Relaxed structures from a DFT study of Mo on As's site in As2Te3 (C2/m)

They can include metastable forms and reference structures, such as a clean host or a free molecule. Learned potentials proposed many of the starting structures, and made any amorphous part.

A periodic cell (As19MoTe30, charge +3), relaxed in r2SCAN+rVV10:
50
Lattice="-0.8559 0 9.9521 7.3066 -10.0542 0.0239 7.3066 10.0542 0.0239" pbc="T T T"
Te 5.298 -2.006 0.259
Te 5.304 2.007 0.258
Te 5.437 -6.04 0.38
Te 12.731 0.006 0.37
Te 5.449 6.053 0.377
As 2.784 -2.159 1.319
As 2.791 2.161 1.31
As 10.147 -0.001 1.436
As 10.185 -3.915 1.489
As 10.172 3.916 1.489
Te 7.566 -0.002 2.7
Te 7.604 -4.021 2.829
Te 7.593 4.024 2.839
Te 7.671 -8.182 3.163
Te 7.676 8.189 3.179
Te 3.786 -4.033 3.27
Te 3.719 0.004 3.265
Te 3.792 4.039 3.278
Te 11.006 -1.99 3.403
Te 10.999 1.999 3.401
As 8.534 -1.961 4.27
As 8.528 1.957 4.27
As 8.711 -5.968 4.371
As 8.714 5.959 4.384
Mo 1.658 0.008 4.636
As 5.116 -1.972 5.632
As 5.111 1.978 5.628
As 5.206 -6.065 5.662
As 5.208 6.073 5.657
As 12.518 0.009 5.774
Te 2.518 -1.917 6.43
Te 2.517 1.921 6.431
Te 10.055 -3.974 6.589
Te 10.045 3.979 6.581
Te 10.062 0.004 6.7
Te 6.199 -3.965 7.076
Te 6.139 0.002 7.118
Te 6.203 3.967 7.067
Te 6.259 -8.027 7.205
Te 6.263 8.045 7.197
As 3.582 -4.198 8.57
As 10.912 -1.941 8.618
As 3.434 -0.001 8.623
As 10.904 1.948 8.624
As 3.594 4.207 8.569
Te 8.364 -5.934 9.641
Te 8.361 -1.987 9.647
Te 0.951 0.008 9.624
Te 8.354 1.987 9.648
Te 8.354 5.943 9.643

A periodic cell (As19MoTe30, charge +1, atomic moments summing to 1.8 μB), relaxed in r2SCAN+rVV10:
50
Lattice="-0.8559 0 9.9521 7.3066 -10.0542 0.0239 7.3066 10.0542 0.0239" pbc="T T T"
Te 5.353 -1.994 0.293
Te 5.355 1.997 0.294
Te 5.448 -6.017 0.385
Te 12.754 0.004 0.394
Te 5.456 6.024 0.386
As 2.823 -2.045 1.381
As 10.197 0.002 1.43
As 2.827 2.052 1.377
As 10.192 -3.99 1.475
As 10.184 3.996 1.476
Te 7.562 -4.007 2.737
Te 7.554 0 2.664
Te 7.555 4.015 2.735
Te 7.614 -8.155 3.049
Te 7.605 8.163 3.051
Te 3.639 0.004 3.342
Te 3.7 -4.035 3.36
Te 10.979 -1.991 3.416
Te 10.972 1.993 3.417
Te 3.707 4.042 3.357
As 8.499 -1.977 4.226
As 8.493 1.981 4.224
As 8.551 -5.968 4.301
As 8.541 5.973 4.3
Mo 1.473 0.005 4.71
As 5.132 -1.983 5.616
As 5.135 1.99 5.612
As 5.24 -6.032 5.697
As 5.236 6.038 5.694
As 12.528 0.004 5.763
Te 2.579 -1.962 6.466
Te 2.585 1.97 6.464
Te 10.089 -3.975 6.621
Te 10.091 3.978 6.613
Te 10.08 0.001 6.699
Te 6.21 -3.947 7.106
Te 6.191 0 7.077
Te 6.209 3.954 7.104
Te 6.307 -8.049 7.176
Te 6.304 8.057 7.173
As 3.591 -4.137 8.611
As 10.926 -1.957 8.615
As 3.541 0 8.576
As 10.926 1.965 8.615
As 3.601 4.143 8.61
Te 8.39 -2.004 9.629
Te 1.024 0.003 9.627
Te 8.392 2.006 9.631
Te 8.375 -5.96 9.663
Te 8.37 5.959 9.662

A periodic cell (As19MoTe30, charge -1, atomic moments summing to 1.7 μB), relaxed in r2SCAN+rVV10:
50
Lattice="-0.8559 0 9.9521 7.3066 -10.0542 0.0239 7.3066 10.0542 0.0239" pbc="T T T"
Te 12.652 0.076 0.325
Te 5.404 1.952 0.337
Te 5.478 5.998 0.337
Te 5.386 -2.034 0.362
Te 5.433 -6.009 0.487
As 10.15 0.076 1.433
As 10.29 -3.919 1.469
As 2.794 -2.111 1.519
As 2.824 1.781 1.503
As 10.164 3.946 1.46
Te 7.436 3.965 2.666
Te 7.512 -0.089 2.782
Te 7.667 -4.03 2.914
Te 7.585 8.077 2.936
Te 7.737 -8.143 3.122
Te 3.577 -4.084 3.434
Te 11.105 -1.916 3.386
Te 10.88 1.997 3.415
Te 3.629 -0.07 3.466
Te 3.882 4 3.456
As 8.366 1.964 4.223
As 8.387 5.883 4.255
As 8.68 -2.036 4.366
As 8.705 -5.99 4.464
Mo 1.278 -0.229 4.928
As 4.903 5.707 5.362
As 13.452 0.454 5.484
As 5.267 -1.971 5.576
As 4.917 1.855 5.567
As 5.233 -5.955 5.79
Te 2.747 -2.018 6.497
Te 9.9 -3.979 6.555
Te 10.143 0.106 6.607
Te 2.387 1.849 6.557
Te 10.035 4.037 6.602
Te 6.745 8.36 6.697
Te 6.06 3.886 6.936
Te 6.162 0.01 7.098
Te 6.231 -3.908 7.152
Te 6.334 -7.776 7.403
As 10.793 -1.756 8.396
As 10.786 1.942 8.451
As 3.582 -0.093 8.644
As 3.616 -4.118 8.744
As 3.569 4.003 8.763
Te 8.434 -2.021 9.621
Te 8.294 2.056 9.614
Te 1.008 -0.047 9.713
Te 8.354 6.012 9.676
Te 8.37 -5.996 9.84

A periodic cell (As19MoTe30, charge -3), relaxed in r2SCAN+rVV10:
50
Lattice="-0.8559 0 9.9521 7.3066 -10.0542 0.0239 7.3066 10.0542 0.0239" pbc="T T T"
Te 5.441 -2.06 0.131
Te 5.43 2.043 0.119
Te 5.393 -6.088 0.283
Te 12.582 -0.012 0.299
Te 5.384 6.078 0.28
As 2.98 -1.985 1.245
As 2.969 1.959 1.243
As 10.205 -3.873 1.589
As 10.21 3.863 1.59
As 10.242 -0.005 1.739
Te 7.57 -4.056 2.875
Te 7.561 4.05 2.862
Te 7.565 -0.011 2.999
Te 7.82 -8.255 3.09
Te 7.818 8.233 3.098
Te 3.948 -0.004 3.218
Te 11.234 -1.996 3.302
Te 11.219 1.984 3.311
Te 3.875 -4.053 3.381
Te 3.883 4.031 3.372
As 8.707 -5.996 4.278
As 8.701 5.971 4.288
As 8.22 -2.057 4.61
Mo 1.811 -0.011 4.576
As 8.173 2.041 4.591
As 5.017 -6.1 5.628
As 5.746 -2.119 5.559
As 5.707 2.113 5.553
As 4.998 6.091 5.613
As 12.038 -0.007 5.669
Te 2.577 -1.844 6.369
Te 2.553 1.819 6.381
Te 9.833 -4.034 6.587
Te 9.853 4.022 6.597
Te 9.594 -0.004 6.718
Te 6.006 -8.166 7.041
Te 5.999 8.147 7.035
Te 6.262 -4.187 7.09
Te 6.249 4.183 7.071
Te 6.2 -0.001 7.163
As 3.476 -0.011 8.181
As 3.553 -4.148 8.6
As 10.674 -1.982 8.612
As 10.685 1.972 8.619
As 3.548 4.127 8.609
Te 8.36 -6.118 9.63
Te 1.065 -0.017 9.631
Te 8.368 6.101 9.626
Te 8.246 -2.067 9.787
Te 8.251 2.055 9.786

A periodic cell (As19MoTe30, charge -3, atomic moments summing to 1.7 μB), relaxed in r2SCAN+rVV10:
50
Lattice="-0.8559 0 9.9521 7.3066 -10.0542 0.0239 7.3066 10.0542 0.0239" pbc="T T T"
Te 5.404 -2.045 0.177
Te 12.623 0.005 0.245
Te 5.401 2.049 0.171
Te 5.364 -6.054 0.286
Te 5.363 6.063 0.281
As 2.937 -1.931 1.353
As 2.931 1.932 1.352
As 10.16 -3.932 1.576
As 10.157 3.939 1.579
As 10.172 0.003 1.728
Te 7.601 -4.037 2.936
Te 7.593 4.045 2.933
Te 7.654 0.003 3.003
Te 7.764 -8.226 3.068
Te 7.764 8.229 3.07
Te 3.92 0.005 3.222
Te 11.293 -1.993 3.257
Te 11.284 2.001 3.26
Te 3.821 -3.998 3.363
Te 3.828 4.001 3.36
As 8.689 -6.03 4.349
As 8.685 6.034 4.354
As 8.486 -2.069 4.628
As 8.461 2.066 4.614
Mo 1.747 0.001 4.668
As 5.968 -2.037 5.528
As 5.949 2.042 5.524
As 4.914 -6.086 5.577
As 12.072 0.004 5.634
As 4.91 6.09 5.568
Te 2.679 -1.869 6.373
Te 2.674 1.87 6.379
Te 9.743 -4.019 6.564
Te 9.751 4.028 6.571
Te 9.626 0.004 6.677
Te 5.987 -8.087 7.003
Te 6.253 -4.173 7.041
Te 6.25 4.18 7.031
Te 5.987 8.094 6.996
Te 6.304 0.005 7.229
As 3.429 0.001 8.238
As 3.5 -4.042 8.645
As 3.498 4.043 8.646
As 10.684 -1.976 8.655
As 10.685 1.989 8.655
Te 1.036 -0.001 9.639
Te 8.319 -6.105 9.661
Te 8.321 6.11 9.661
Te 8.222 -2.06 9.787
Te 8.222 2.066 9.787

A periodic cell (As19MoTe30, charge -2, atomic moments summing to 1 μB), relaxed in r2SCAN+rVV10:
50
Lattice="-0.8559 0 9.9521 7.3066 -10.0542 0.0239 7.3066 10.0542 0.0239" pbc="T T T"
Te 12.688 0.08 0.319
Te 5.489 5.978 0.334
Te 5.313 -2.002 0.383
Te 5.354 1.909 0.352
Te 5.403 -6.021 0.488
As 10.126 3.934 1.434
As 10.288 -4.004 1.454
As 2.731 -2.042 1.51
As 10.215 0.033 1.455
As 2.825 1.902 1.591
Te 7.41 3.884 2.645
Te 7.537 -0.108 2.796
Te 7.65 -4.024 2.852
Te 7.527 8.094 2.932
Te 7.653 -8.224 3.152
Te 3.52 -4.09 3.41
Te 11.121 -1.957 3.382
Te 3.554 -0.082 3.415
Te 10.907 2.001 3.412
Te 3.805 3.987 3.403
As 8.405 1.948 4.228
As 8.32 5.852 4.181
As 8.688 -2.056 4.332
As 8.692 -5.971 4.4
Mo 1.222 -0.282 4.92
As 13.468 0.484 5.463
As 5.268 -1.974 5.614
As 4.952 1.88 5.624
As 5.292 5.924 5.644
As 5.252 -5.919 5.805
Te 10.133 -3.961 6.524
Te 2.73 -2.036 6.465
Te 2.393 1.841 6.533
Te 10.165 0.066 6.582
Te 10.043 4.029 6.567
Te 6.731 8.394 6.776
Te 6.128 3.866 7.044
Te 6.166 0.034 7.101
Te 6.248 -3.872 7.173
Te 6.326 -7.748 7.386
As 10.789 -1.777 8.406
As 10.765 1.932 8.417
As 3.483 -0.071 8.629
As 3.581 4.006 8.736
As 3.582 -4.097 8.775
Te 8.441 -2.02 9.621
Te 8.29 1.992 9.616
Te 0.969 -0.01 9.706
Te 8.328 5.966 9.65
Te 8.357 -5.968 9.758

A periodic cell (As19MoTe30, charge -2, atomic moments summing to 2.3 μB), relaxed in r2SCAN+rVV10:
50
Lattice="-0.8559 0 9.9521 7.3066 -10.0542 0.0239 7.3066 10.0542 0.0239" pbc="T T T"
Te 12.686 0.066 0.315
Te 5.278 -2.035 0.377
Te 5.358 1.935 0.354
Te 5.485 5.955 0.365
Te 5.386 -6.003 0.482
As 10.109 3.937 1.437
As 10.293 -3.988 1.472
As 2.703 -2.019 1.515
As 10.219 0.011 1.452
As 2.849 1.954 1.552
Te 7.411 3.903 2.694
Te 7.627 -3.997 2.83
Te 7.548 -0.088 2.801
Te 7.621 -8.153 3.049
Te 7.509 8.097 2.952
Te 3.514 -4.085 3.397
Te 11.1 -1.973 3.413
Te 3.58 -0.058 3.359
Te 10.924 1.995 3.398
Te 3.767 3.988 3.405
As 8.331 5.877 4.231
As 8.658 -2.042 4.337
As 8.438 1.964 4.256
As 8.619 -5.976 4.354
Mo 1.285 -0.192 4.895
As 13.502 0.512 5.455
As 5.271 -1.991 5.612
As 5.02 1.858 5.656
As 5.344 5.902 5.743
As 5.199 -5.929 5.774
Te 2.735 -2.042 6.442
Te 10.158 -3.992 6.533
Te 2.448 1.845 6.526
Te 10.194 0.043 6.579
Te 9.995 4.01 6.566
Te 6.745 8.396 6.773
Te 6.171 -0.02 7.135
Te 6.153 3.806 7.099
Te 6.234 -3.921 7.163
Te 6.348 -7.728 7.364
As 10.813 -1.814 8.395
As 10.758 1.907 8.428
As 3.461 -0.071 8.659
As 3.574 4.028 8.712
As 3.543 -4.102 8.753
Te 8.456 -2.038 9.607
Te 8.294 1.961 9.62
Te 8.305 5.966 9.64
Te 0.947 0.005 9.694
Te 8.355 -5.972 9.769

A periodic cell (As19MoTe30, atomic moments summing to 0.9 μB), relaxed in r2SCAN+rVV10:
50
Lattice="-0.8559 0 9.9521 7.3066 -10.0542 0.0239 7.3066 10.0542 0.0239" pbc="T T T"
Te 12.667 0.087 0.297
Te 5.373 -2.036 0.37
Te 5.382 1.93 0.363
Te 5.504 6.004 0.353
Te 5.407 -6.011 0.483
As 10.17 0.096 1.427
As 2.747 1.795 1.413
As 10.131 3.93 1.443
As 10.338 -3.867 1.492
As 2.776 -2.133 1.532
Te 7.428 3.928 2.708
Te 7.536 -0.085 2.813
Te 7.657 -3.99 2.889
Te 7.569 8.095 2.931
Te 7.704 -8.141 3.092
Te 3.545 -4.095 3.413
Te 11.126 -1.933 3.409
Te 3.592 -0.097 3.406
Te 10.906 2.02 3.406
Te 3.839 3.973 3.459
As 8.407 1.955 4.262
As 8.359 5.889 4.251
As 8.629 -5.95 4.415
As 8.681 -2.015 4.379
Mo 1.32 -0.213 4.936
As 4.85 5.649 5.339
As 13.486 0.536 5.49
As 5.293 -1.954 5.58
As 4.949 1.798 5.642
As 5.259 -5.932 5.795
Te 2.773 -1.991 6.474
Te 9.889 -4.023 6.593
Te 10.206 0.094 6.583
Te 2.382 1.808 6.55
Te 10.045 4.057 6.584
Te 6.826 8.436 6.658
Te 6.053 3.819 6.93
Te 6.227 -3.886 7.167
Te 6.188 -0.015 7.158
Te 6.341 -7.736 7.446
As 10.804 -1.763 8.392
As 10.804 1.959 8.444
As 3.592 -4.113 8.734
As 3.574 -0.104 8.661
As 3.578 4.009 8.8
Te 8.456 -2.023 9.625
Te 8.298 2.016 9.62
Te 0.965 -0.071 9.661
Te 8.324 5.983 9.662
Te 8.367 -5.989 9.861

A periodic cell (As19MoTe30, atomic moments summing to 2.5 μB), relaxed in r2SCAN+rVV10:
50
Lattice="-0.8559 0 9.9521 7.3066 -10.0542 0.0239 7.3066 10.0542 0.0239" pbc="T T T"
Te 5.356 -1.988 0.321
Te 5.36 1.991 0.318
Te 5.428 -6.004 0.371
Te 12.753 0.004 0.366
Te 5.433 6.014 0.371
As 10.154 -4.023 1.425
As 10.216 0.002 1.418
As 10.149 4.027 1.426
As 2.834 -1.993 1.488
As 2.838 1.998 1.487
Te 7.554 -3.998 2.73
Te 7.577 0.001 2.68
Te 7.546 4.003 2.729
Te 7.588 -8.147 3.045
Te 7.585 8.154 3.046
Te 3.663 0.001 3.34
Te 3.682 -4.044 3.36
Te 11.013 -1.997 3.379
Te 11.008 2.003 3.379
Te 3.69 4.048 3.36
As 8.548 -1.986 4.22
As 8.543 1.989 4.218
As 8.523 -5.963 4.291
As 8.514 5.966 4.29
Mo 1.442 0.003 4.758
As 5.169 -1.981 5.636
As 5.166 1.986 5.635
As 5.24 -6.012 5.706
As 12.517 0.008 5.733
As 5.239 6.019 5.705
Te 2.608 -1.965 6.461
Te 2.607 1.97 6.463
Te 10.085 -3.982 6.6
Te 10.085 3.988 6.597
Te 10.077 0.004 6.663
Te 6.229 -3.938 7.123
Te 6.22 0.002 7.105
Te 6.229 3.941 7.12
Te 6.311 8.062 7.149
Te 6.314 -8.048 7.155
As 3.572 -4.092 8.634
As 10.909 -1.968 8.584
As 3.517 0.001 8.613
As 10.907 1.977 8.584
As 3.579 4.097 8.634
Te 8.386 -1.996 9.599
Te 8.386 1.997 9.599
Te 8.362 -5.984 9.663
Te 1.013 0.002 9.66
Te 8.355 5.987 9.661

A periodic cell (As19MoTe30, charge +2, atomic moments summing to 1 μB), relaxed in r2SCAN+rVV10:
50
Lattice="-0.8559 0 9.9521 7.3066 -10.0542 0.0239 7.3066 10.0542 0.0239" pbc="T T T"
Te 5.324 -1.996 0.281
Te 5.33 2.002 0.28
Te 5.449 -6.029 0.399
Te 12.745 0.005 0.387
Te 5.456 6.037 0.396
As 2.799 -2.096 1.337
As 2.806 2.103 1.333
As 10.171 0.001 1.437
As 10.193 -3.961 1.499
As 10.186 3.965 1.501
Te 7.563 0.001 2.693
Te 7.565 -4.007 2.752
Te 7.56 4.013 2.756
Te 7.652 -8.182 3.083
Te 7.649 8.189 3.089
Te 3.713 -4.029 3.328
Te 3.656 0.005 3.299
Te 3.717 4.036 3.327
Te 10.978 -1.998 3.429
Te 10.975 2.003 3.428
As 8.578 -5.967 4.309
As 8.501 -1.982 4.25
As 8.498 1.984 4.251
As 8.575 5.972 4.312
Mo 1.578 0.005 4.677
As 5.25 -6.037 5.698
As 5.151 -1.974 5.671
As 5.148 1.98 5.669
As 5.25 6.045 5.693
As 12.542 0.008 5.773
Te 2.57 -1.951 6.449
Te 2.569 1.958 6.452
Te 10.098 -3.995 6.613
Te 10.095 4 6.61
Te 10.095 0.004 6.698
Te 6.225 -3.946 7.134
Te 6.225 3.951 7.129
Te 6.298 -8.033 7.197
Te 6.178 0.002 7.153
Te 6.296 8.045 7.191
As 3.6 -4.175 8.607
As 10.926 -1.946 8.618
As 3.492 0.002 8.589
As 10.924 1.956 8.62
As 3.608 4.182 8.604
Te 8.383 -1.995 9.644
Te 0.985 0.004 9.611
Te 8.383 1.997 9.645
Te 8.369 -5.947 9.663
Te 8.365 5.951 9.663

A periodic cell (As19MoTe30, charge +1), relaxed in r2SCAN+rVV10:
50
Lattice="-0.8559 0 9.9521 7.3066 -10.0542 0.0239 7.3066 10.0542 0.0239" pbc="T T T"
Te 5.471 1.855 0.176
Te 5.456 -2.054 0.253
Te 5.393 6.04 0.337
Te 5.321 -6.14 0.413
Te 12.602 0.001 0.394
As 10.144 -4.033 1.364
As 2.942 -2.035 1.353
As 3.072 1.879 1.432
As 10.103 -0.078 1.456
As 10.131 4.085 1.525
Te 7.345 4.05 2.633
Te 7.447 -4.139 2.739
Te 7.356 -0.086 2.694
Te 7.486 8.083 2.776
Te 7.611 -8.104 2.861
Te 3.621 -4.107 3.308
Te 10.862 -2.006 3.401
Te 3.797 -0.153 3.384
Te 10.811 1.991 3.42
Te 3.852 4.007 3.451
As 8.294 2.005 4.135
As 8.365 -2.088 4.213
As 8.404 6.05 4.214
As 8.616 -6.101 4.309
As 1.327 -0.081 4.292
As 5.319 2.434 5.51
As 12.609 0.046 5.734
As 5.183 6.216 5.671
As 5.369 -6.026 5.81
As 5.129 -1.779 6.359
Te 10.024 -4.024 6.645
Te 10.115 -0.023 6.555
Te 2.982 1.855 6.641
Te 10.15 4.004 6.584
Te 2.587 -2.039 6.72
Te 6.304 4.279 7.091
Te 6.254 -8.091 7.285
Te 6.408 0.544 7.279
Te 6.227 8.123 7.254
Te 6.283 -4.129 7.441
Mo 3.974 -0.235 8.223
As 10.736 1.875 8.494
As 10.866 -1.977 8.573
As 3.606 4.089 8.559
As 3.597 -4.269 8.659
Te 1.482 -0.013 9.527
Te 8.175 1.876 9.491
Te 8.355 -2.081 9.64
Te 8.328 5.985 9.648
Te 8.443 -6.136 9.687

A periodic cell (As19MoTe30, charge +1, atomic moments summing to 1.8 μB), relaxed in r2SCAN+rVV10:
50
Lattice="-0.8559 0 9.9521 7.3066 -10.0542 0.0239 7.3066 10.0542 0.0239" pbc="T T T"
Te 5.442 -1.987 0.263
Te 5.439 1.944 0.263
Te 5.393 -6.094 0.402
Te 5.367 6.081 0.387
Te 12.671 0.024 0.492
As 10.072 -3.829 1.329
As 2.94 -2.061 1.407
As 10.162 3.995 1.44
As 10.136 0.078 1.455
As 2.969 1.969 1.496
Te 7.296 -0.009 2.553
Te 7.434 -4.11 2.711
Te 7.394 4.073 2.661
Te 7.597 -8.06 2.914
Te 7.549 8.022 2.855
Te 3.713 -4.09 3.378
Te 3.759 -0.043 3.414
Te 10.784 -2.017 3.452
Te 10.758 1.977 3.488
Te 3.824 4.026 3.504
As 8.258 -2.004 4.128
As 8.209 1.989 4.117
As 1.296 -0.041 4.333
As 8.551 6.023 4.308
As 8.599 -6.078 4.39
As 5.024 2.267 5.362
As 5.285 -2.144 5.685
As 5.381 -6.083 5.802
As 12.695 0.006 5.831
As 5.29 6.128 5.75
Te 10.195 -0.023 6.604
Te 10.174 3.966 6.626
Te 10.107 -3.976 6.681
Te 2.812 -2.012 6.686
Te 2.723 1.949 6.672
Te 6.073 -0.018 7.032
Te 6.256 4.037 7.032
Te 6.343 -8.07 7.349
Te 6.328 -4.073 7.271
Te 6.321 8.069 7.344
Mo 3.696 0.033 8.445
As 3.623 -4.164 8.576
As 10.927 -1.891 8.61
As 10.916 1.972 8.602
As 3.544 4.21 8.59
Te 8.346 -1.957 9.586
Te 8.377 2.004 9.595
Te 8.404 6.003 9.633
Te 8.376 -6.048 9.69
Te 1.228 0.002 9.704

A periodic cell (As19MoTe30, charge -1, atomic moments summing to 1.7 μB), relaxed in r2SCAN+rVV10:
50
Lattice="-0.8559 0 9.9521 7.3066 -10.0542 0.0239 7.3066 10.0542 0.0239" pbc="T T T"
Te 5.489 1.841 0.121
Te 5.47 -2.062 0.269
Te 5.368 6.066 0.316
Te 5.329 -6.112 0.432
Te 12.626 -0.02 0.422
As 10.139 -4.037 1.334
As 2.973 -2.053 1.386
As 10.104 -0.001 1.438
As 3.076 1.874 1.383
As 10.109 4.027 1.5
Te 7.43 -4.114 2.721
Te 7.369 -0.035 2.684
Te 7.39 4.076 2.653
Te 7.616 -8.082 2.764
Te 7.541 8.072 2.812
Te 3.797 4.054 3.347
Te 3.683 -4.07 3.382
Te 10.839 -2.009 3.4
Te 3.784 -0.079 3.387
Te 10.831 2.016 3.445
As 8.308 2.025 4.137
As 8.615 -6.101 4.242
As 8.361 -2.064 4.194
As 1.313 -0.026 4.273
As 8.517 6.067 4.267
As 5.359 2.345 5.529
As 5.114 6.185 5.643
As 12.55 0.068 5.747
As 5.334 -5.997 5.831
As 5.033 -1.803 6.325
Te 9.988 -4.011 6.649
Te 10.078 0.028 6.58
Te 2.96 1.884 6.57
Te 10.132 3.986 6.628
Te 2.43 -2.069 6.679
Te 6.436 0.51 7.138
Te 6.284 4.266 7.08
Te 6.162 8.104 7.216
Te 6.279 -8.071 7.27
Te 6.254 -4.092 7.445
Mo 3.942 -0.238 8.174
As 10.826 -1.961 8.549
As 3.615 4.04 8.524
As 10.804 1.961 8.598
As 3.583 -4.23 8.666
Te 1.483 -0.047 9.505
Te 8.426 -6.129 9.616
Te 8.315 -2.005 9.62
Te 8.301 2.017 9.624
Te 8.334 5.994 9.677

A periodic cell (As19MoTe30, charge -3), relaxed in r2SCAN+rVV10:
50
Lattice="-0.8559 0 9.9521 7.3066 -10.0542 0.0239 7.3066 10.0542 0.0239" pbc="T T T"
Te 5.485 -1.88 0.08
Te 5.485 1.884 0.08
Te 5.39 -6.001 0.343
Te 5.394 6.001 0.343
Te 12.67 0.001 0.387
As 3.006 -1.949 1.235
As 3.006 1.953 1.235
As 10.12 0 1.347
As 10.229 -4.074 1.486
As 10.225 4.079 1.489
Te 7.576 -8.05 2.811
Te 7.453 -4.05 2.753
Te 7.458 -0.003 2.777
Te 7.452 4.046 2.752
Te 7.576 8.051 2.808
Te 3.826 -0.002 3.27
Te 3.772 -3.993 3.414
Te 10.956 -2.018 3.444
Te 10.953 2.017 3.446
Te 3.777 3.992 3.413
As 8.465 -2.039 4.238
As 1.402 0.002 4.248
As 8.462 2.039 4.238
As 8.592 -6.1 4.27
As 8.589 6.104 4.271
As 5.027 -5.926 5.63
As 5.028 5.926 5.629
As 12.639 0.003 5.781
As 5.054 -1.47 6.147
As 5.048 1.466 6.147
Te 2.423 -2 6.644
Te 10.17 0.003 6.583
Te 2.413 1.989 6.644
Te 9.911 -4.037 6.697
Te 9.912 4.033 6.702
Te 6.107 -3.993 7.109
Te 6.108 3.993 7.105
Te 6.136 -7.944 7.21
Te 6.136 7.948 7.207
Te 6.897 0.002 7.577
Mo 3.999 -0.001 7.939
As 3.57 -4.067 8.516
As 3.574 4.065 8.517
As 10.874 -2.028 8.569
As 10.875 2.03 8.576
Te 1.515 -0.001 9.38
Te 8.349 -6.031 9.656
Te 8.335 -2.08 9.7
Te 8.335 2.077 9.703
Te 8.344 6.024 9.653

A periodic cell (As19MoTe30, charge -3, atomic moments summing to 1.4 μB), relaxed in r2SCAN+rVV10:
50
Lattice="-0.8559 0 9.9521 7.3066 -10.0542 0.0239 7.3066 10.0542 0.0239" pbc="T T T"
Te 5.421 -1.898 0.132
Te 5.423 1.897 0.13
Te 5.408 -5.981 0.345
Te 5.411 5.987 0.344
Te 12.683 -0.002 0.402
As 2.931 -1.967 1.279
As 2.933 1.963 1.28
As 10.133 -0.002 1.366
As 10.239 -4.088 1.474
As 10.236 4.091 1.476
Te 7.488 -8.044 2.736
Te 7.426 -4.064 2.696
Te 7.419 -0.002 2.72
Te 7.425 4.063 2.695
Te 7.486 8.041 2.743
Te 3.724 -0.001 3.313
Te 3.71 -3.978 3.413
Te 10.903 -2.02 3.449
Te 10.901 2.022 3.448
Te 3.712 3.978 3.412
As 8.523 -6.08 4.214
As 8.415 -2.036 4.187
As 1.266 0 4.157
As 8.414 2.037 4.184
As 8.524 6.08 4.219
As 5.171 -5.935 5.715
As 5.169 5.935 5.712
As 12.728 0.001 5.857
As 5.102 -1.398 6.144
As 5.104 1.388 6.135
Te 10.222 0.004 6.567
Te 10.012 -4.024 6.666
Te 2.5 -1.999 6.651
Te 2.511 1.998 6.656
Te 10.014 4.024 6.668
Te 6.164 -3.927 7.127
Te 6.163 3.927 7.12
Te 6.205 -7.931 7.259
Te 6.2 7.932 7.26
Te 6.9 0.003 7.639
Mo 3.965 -0.003 8.036
As 3.577 -4.041 8.491
As 3.583 4.039 8.494
As 10.888 -2.024 8.569
As 10.891 2.026 8.578
Te 1.471 -0.002 9.401
Te 8.353 -6.021 9.635
Te 8.349 6.019 9.634
Te 8.348 -2.081 9.683
Te 8.353 2.081 9.685

A periodic cell (As19MoTe30, charge -2, atomic moments summing to 0.9 μB), relaxed in r2SCAN+rVV10:
50
Lattice="-0.8559 0 9.9521 7.3066 -10.0542 0.0239 7.3066 10.0542 0.0239" pbc="T T T"
Te 5.454 -1.901 0.122
Te 5.455 1.9 0.119
Te 5.426 -5.993 0.343
Te 5.427 5.995 0.337
Te 12.696 -0.003 0.367
As 2.96 -1.963 1.265
As 2.962 1.963 1.265
As 10.159 0 1.36
As 10.255 -4.073 1.485
As 10.251 4.075 1.489
Te 7.468 -4.034 2.705
Te 7.477 -0.001 2.739
Te 7.464 4.035 2.703
Te 7.548 -8.067 2.776
Te 7.545 8.065 2.78
Te 3.786 -0.002 3.294
Te 3.738 -3.983 3.413
Te 3.742 3.982 3.409
Te 10.965 -2.014 3.451
Te 10.964 2.015 3.451
As 8.555 -6.081 4.234
As 8.47 -2.033 4.219
As 1.352 -0.002 4.225
As 8.467 2.033 4.216
As 8.553 6.079 4.238
As 5.056 5.921 5.646
As 5.059 -5.918 5.653
As 12.627 0.005 5.76
As 5.026 -1.479 6.138
As 5.025 1.469 6.13
Te 10.166 0.004 6.606
Te 9.942 -4.034 6.686
Te 2.441 -2.02 6.679
Te 2.445 2.013 6.682
Te 9.944 4.033 6.69
Te 6.126 -3.922 7.109
Te 6.122 3.921 7.096
Te 6.154 -7.951 7.189
Te 6.144 7.957 7.186
Te 6.876 0.002 7.598
Mo 3.956 -0.004 8
As 3.593 -4.065 8.541
As 10.874 -2.015 8.55
As 3.598 4.062 8.539
As 10.88 2.019 8.56
Te 1.464 -0.002 9.41
Te 8.371 -6.019 9.669
Te 8.347 -2.069 9.702
Te 8.352 2.07 9.704
Te 8.367 6.016 9.669

A periodic cell (As19MoTe30, atomic moments summing to 1 μB), relaxed in r2SCAN+rVV10:
50
Lattice="-0.8559 0 9.9521 7.3066 -10.0542 0.0239 7.3066 10.0542 0.0239" pbc="T T T"
Te 5.465 1.843 0.145
Te 5.446 -2.064 0.279
Te 5.376 6.057 0.32
Te 5.322 -6.126 0.422
Te 12.619 0.012 0.399
As 10.134 -4.026 1.326
As 2.941 -2.032 1.387
As 3.054 1.891 1.408
As 10.112 -0.009 1.451
As 10.098 4.043 1.489
Te 7.373 4.049 2.643
Te 7.446 -4.119 2.726
Te 7.378 -0.049 2.699
Te 7.607 -8.079 2.811
Te 7.524 8.087 2.797
Te 3.646 -4.08 3.341
Te 10.861 -2.017 3.389
Te 3.793 -0.094 3.38
Te 10.835 2.005 3.419
Te 3.821 4.039 3.376
As 8.32 2.017 4.145
As 8.382 -2.076 4.195
As 8.466 6.053 4.228
As 8.627 -6.094 4.268
As 1.329 -0.034 4.278
As 5.342 2.363 5.532
As 12.557 0.074 5.723
As 5.186 6.185 5.667
As 5.331 -5.981 5.814
As 5.054 -1.821 6.325
Te 10.041 -4.012 6.632
Te 10.084 0.013 6.568
Te 2.948 1.883 6.575
Te 10.131 4.004 6.594
Te 2.466 -2.054 6.698
Te 6.318 4.248 7.11
Te 6.408 0.472 7.181
Te 6.201 8.135 7.221
Te 6.263 -8.056 7.251
Te 6.262 -4.076 7.455
Mo 3.917 -0.223 8.206
As 10.762 1.947 8.539
As 3.612 4.069 8.526
As 10.846 -1.954 8.565
As 3.594 -4.225 8.699
Te 1.456 -0.018 9.522
Te 8.426 -6.118 9.614
Te 8.338 -2.026 9.617
Te 8.248 1.969 9.574
Te 8.332 5.993 9.666
